Computed properties of NbTi3Ge4 (Pmmm)

This crystal was derived from NbTi3Si4 (Pmm2; itself made from TiSi by substitution) by replacing Si by Ge.

Structure relaxed by PBEsol in the program VASP. Also run on that structure: SCAN (VASP). Relaxed separately: the machine-learned potential PET-OMAD-S.

Computing times, on virtual CPUs of a shared server
Method | k-points | One run
PBEsol (VASP) | 11×5×9 | 2.4 min on 12 CPUs
SCAN (VASP) | 11×5×9 | 7.4 min on 8 CPUs
PET-OMAD-S | n/a | under 1 s on 1 CPU
One run is the wall time to compute the 8-atom cell from scratch, at fixed geometry with those k-points, plus any analysis of its bands, orbitals and charges, which differs between methods.

The density of states is a broadened average over interpolated bands, and can be 20% or more from the value at the Fermi level itself.

Property | PBEsol | PET-OMAD-S | SCAN
Formation energy (eV/atom) | −0.488 | −0.493 | n/a
Volume per atom (Å³) | 15.78 | 15.83 | n/a
Bulk modulus (GPa) | n/a | 125 | n/a
Density of states at E_F (states/eV per atom) | 0.58 | n/a | 0.50

It has no band gap in PBEsol, and the states at the Fermi level are mainly Ti d.

At 0 K, PET-OMAD-S finds it unstable, with imaginary vibration at the zone centre (down to 40i cm⁻¹).

{"space_group": "Pmmm (No. 47)", "abc_angstrom": [3.645, 4.622, 7.493], "angles": [90, 90, 90], "sites": [["Ge", "2q", 0, 0, 0.2558], ["Ge", "2t", 0.5, 0.5, 0.2505], ["Ti", "1g", 0, 0.5, 0.5], ["Ti", "1d", 0.5, 0, 0.5], ["Ti", "1e", 0, 0.5, 0], ["Nb", "1b", 0.5, 0, 0]]}